Relaxed structures: Au4InSnSb2

Films of Au4InSnSb2 with (100) faces were cut to different thicknesses. Each has the bulk's composition, and bare surfaces. Indices refer to the conventional cell of the ordered crystal (I4/mmm). On the tetragonal axes of the simpler crystal in which In and Sn aren't told apart, (100) is of the type {110}. The in-plane lattice was held at the bulk's, and all atoms relaxed.

Au4InSnSb2 (I4/mmm), relaxed in PBEsol:
{"group": "I4/mmm", "cell": {"a": 5.635, "c": 11.344}, "sites": [["Au", "4c", 0, 0.5, 0], ["Au", "4e", 0, 0, 0.2488], ["In", "2a", 0, 0, 0], ["Sb", "4d", 0, 0.5, 0.25], ["Sn", "2b", 0, 0, 0.5]]}

The (100) surface of Au4InSnSb2 (I4/mmm), 5.6 Å film, relaxed in r2SCAN:
16
Lattice="5.6689 0 0 0 11.4916 0 0 0 15.8174" pbc="T T F"
Au 0 0 6.35
Sn 2.835 0 6.43
Sb 0 2.86 6.507
Sb 0 8.632 6.507
Au 2.835 2.868 6.558
Au 0 5.746 6.639
In 2.835 5.746 6.635
Au 2.835 8.624 6.558
In 0 0 9.183
Au 2.835 0 9.179
Au 0 2.878 9.259
Sb 2.835 2.886 9.31
Au 0 8.614 9.259
Sb 2.835 8.605 9.31
Sn 0 5.746 9.387
Au 2.835 5.746 9.468

The (100) surface of Au4InSnSb2 (I4/mmm), 5.6 Å film, relaxed in PBEsol:
16
Lattice="5.6346 0 0 0 11.3441 0 0 0 15.8174" pbc="T T F"
Au 0 0 6.34
Sn 2.818 0 6.44
Sb 0 2.838 6.531
Au 2.818 2.834 6.549
Sb 0 8.506 6.531
Au 2.818 8.51 6.549
Au 0 5.672 6.622
In 2.818 5.672 6.661
In 0 0 9.156
Au 2.818 0 9.195
Au 0 2.838 9.269
Sb 2.818 2.834 9.286
Au 0 8.506 9.269
Sb 2.818 8.51 9.286
Sn 0 5.672 9.377
Au 2.818 5.672 9.478

The (100) surface of Au4InSnSb2 (I4/mmm), 8.5 Å film, relaxed in r2SCAN:
24
Lattice="5.6689 0 0 0 11.4916 0 0 0 18.6348" pbc="T T F"
Au 2.835 2.86 6.419
Au 2.835 8.631 6.419
Au 0 0 6.468
Au 0 5.746 6.49
In 2.835 5.746 6.52
Sn 2.835 0 6.562
Sb 0 2.897 6.601
Sb 0 8.595 6.601
In 0 0 9.317
Au 2.835 0 9.317
Sb 2.835 2.764 9.317
Au 0 2.892 9.317
Sn 0 5.746 9.317
Au 2.835 5.746 9.317
Au 0 8.599 9.317
Sb 2.835 8.728 9.317
Sb 0 2.897 12.034
Sb 0 8.595 12.034
Sn 2.835 0 12.073
Au 0 5.746 12.144
In 2.835 5.746 12.115
Au 0 0 12.167
Au 2.835 2.86 12.216
Au 2.835 8.631 12.216

The (100) surface of Au4InSnSb2 (I4/mmm), 8.5 Å film, relaxed in PBEsol:
24
Lattice="5.6346 0 0 0 11.3441 0 0 0 18.6348" pbc="T T F"
Au 2.818 2.827 6.436
Au 2.818 8.517 6.436
Au 0 0 6.472
Au 0 5.672 6.488
In 2.818 5.672 6.54
Sn 2.818 0 6.581
Sb 0 2.85 6.618
Sb 0 8.494 6.618
In 0 0 9.317
Au 2.818 0 9.317
Au 0 2.847 9.317
Sb 2.818 2.781 9.317
Sn 0 5.672 9.317
Au 2.818 5.672 9.317
Au 0 8.497 9.317
Sb 2.818 8.563 9.317
Sb 0 2.85 12.017
Sb 0 8.494 12.017
Sn 2.818 0 12.054
Au 0 5.672 12.147
In 2.818 5.672 12.095
Au 0 0 12.163
Au 2.818 2.827 12.198
Au 2.818 8.517 12.198

The (100) surface of Au4InSnSb2 (I4/mmm), 11.3 Å film, relaxed in r2SCAN:
32
Lattice="5.6689 0 0 0 11.4916 0 0 0 21.4522" pbc="T T F"
Au 2.836 2.861 6.187
Au 2.836 8.631 6.187
Au 0.002 0 6.369
Sb 0.002 2.851 6.482
Au 0.002 5.746 6.536
Sb 0.002 8.64 6.482
Sn 2.837 0 6.563
In 2.836 5.746 6.595
In 0.002 0 9.173
Au 0.001 2.871 9.204
Au 0.001 8.62 9.204
Au 2.836 0 9.31
Sn 0.001 5.746 9.305
Au 2.836 5.746 9.419
Sb 2.835 2.855 9.495
Sb 2.835 8.636 9.495
Au 0 0 12.033
Sb 0 2.89 11.957
Sb 0 8.601 11.957
Sn 2.834 0 12.147
Au 0 5.746 12.142
Au 2.835 2.875 12.249
Au 2.835 8.617 12.249
In 2.834 5.746 12.279
Au 2.834 0 14.917
In 5.668 0 14.857
Sn 5.668 5.746 14.89
Sb 2.834 2.895 14.97
Sb 2.834 8.597 14.97
Au 2.833 5.746 15.083
Au 5.668 2.885 15.265
Au 5.668 8.606 15.265

The (100) surface of Au4InSnSb2 (I4/mmm), 11.3 Å film, relaxed in PBEsol:
32
Lattice="5.6346 0 0 0 11.3441 0 0 0 21.4522" pbc="T T F"
Au 2.82 2.833 6.302
Au 2.82 8.511 6.302
Au 0.003 0 6.38
Sb 0.003 2.821 6.549
Sb 0.003 8.523 6.549
Sn 2.821 0 6.584
Au 0.001 5.672 6.562
In 2.818 5.672 6.653
In 0.003 0 9.167
Au 2.82 0 9.314
Au 0.002 2.83 9.25
Sn 0.002 5.672 9.331
Au 0.002 8.514 9.25
Sb 2.819 2.824 9.445
Sb 2.819 8.52 9.445
Au 2.819 5.672 9.459
Au 5.634 0 11.993
Sb -0.001 2.848 12.008
Sb -0.001 8.496 12.008
Sn 2.816 0 12.121
Au 5.633 5.672 12.139
Au 2.817 2.842 12.202
Au 2.817 8.502 12.202
In 2.816 5.672 12.285
In 0 0 14.799
Au 2.817 0 14.89
Sb 2.816 2.851 14.904
Sn 5.632 5.672 14.868
Sb 2.816 8.493 14.904
Au 2.815 5.672 15.072
Au 5.633 2.839 15.151
Au 5.633 8.505 15.151

The (100) surface of Au4InSnSb2 (I4/mmm), 14.1 Å film, relaxed in r2SCAN:
40
Lattice="5.6689 0 0 0 11.4916 0 0 0 24.2697" pbc="T T F"
Au 0.004 0 6.399
Au 2.838 2.864 6.376
Au 2.838 8.627 6.376
Sb 0.004 2.873 6.499
Au 0.003 5.746 6.469
In 2.837 5.746 6.523
Sb 0.004 8.619 6.499
Sn 2.838 0 6.583
Au 0.003 2.872 9.236
Au 0.003 8.619 9.236
In 0.003 0 9.264
Au 2.837 0 9.328
Sb 2.838 2.869 9.29
Sn 0.003 5.746 9.29
Au 2.837 5.746 9.336
Sb 2.838 8.622 9.29
Au 0.001 0 12.135
Sn 2.835 0 12.135
Sb 0.001 2.864 12.135
Au 2.835 2.88 12.135
Au 0.001 5.746 12.135
In 2.835 5.746 12.135
Sb 0.001 8.628 12.135
Au 2.835 8.612 12.135
Au 2.833 0 14.942
Au 2.833 5.746 14.934
In 5.667 0 15.005
Sb 2.832 2.869 14.98
Au 5.667 2.872 15.034
Sn 5.667 5.746 14.979
Sb 2.832 8.622 14.98
Au 5.667 8.619 15.034
Sn 2.832 0 17.686
In 2.833 5.746 17.747
Sb 5.666 2.873 17.771
Au 5.667 5.746 17.801
Sb 5.666 8.619 17.771
Au 5.666 0 17.871
Au 2.832 2.864 17.893
Au 2.832 8.627 17.893

The (100) surface of Au4InSnSb2 (I4/mmm), 14.1 Å film, relaxed in PBEsol:
40
Lattice="5.6346 0 0 0 11.3441 0 0 0 24.2697" pbc="T T F"
Au 0.003 0 6.417
Au 2.821 2.832 6.411
Au 2.821 8.512 6.411
Sb 0.004 2.835 6.534
Au 0.001 5.672 6.488
Sb 0.004 8.509 6.534
Sn 2.821 0 6.617
In 2.819 5.672 6.566
In 0.003 0 9.277
Au 0.003 2.834 9.256
Sb 2.821 2.835 9.292
Sn 0.003 5.672 9.313
Au 0.003 8.51 9.256
Sb 2.821 8.509 9.292
Au 2.82 0 9.351
Au 2.82 5.672 9.361
Au 0.001 0 12.135
Sn 2.818 0 12.135
Sb 0.001 2.829 12.135
Au 2.818 2.849 12.135
Au 0.001 5.672 12.135
In 2.818 5.672 12.135
Sb 0.001 8.515 12.135
Au 2.818 8.496 12.135
Au 2.816 0 14.918
Au 2.816 5.672 14.909
In 5.633 0 14.993
Sb 2.815 2.835 14.977
Au 5.633 2.834 15.013
Sn 5.633 5.672 14.957
Sb 2.815 8.509 14.977
Au 5.633 8.51 15.013
Sn 2.815 0 17.653
Sb 5.632 2.835 17.736
In 2.817 5.672 17.703
Sb 5.632 8.509 17.736
Au 0 5.672 17.781
Au 5.633 0 17.853
Au 2.815 2.832 17.858
Au 2.815 8.512 17.858
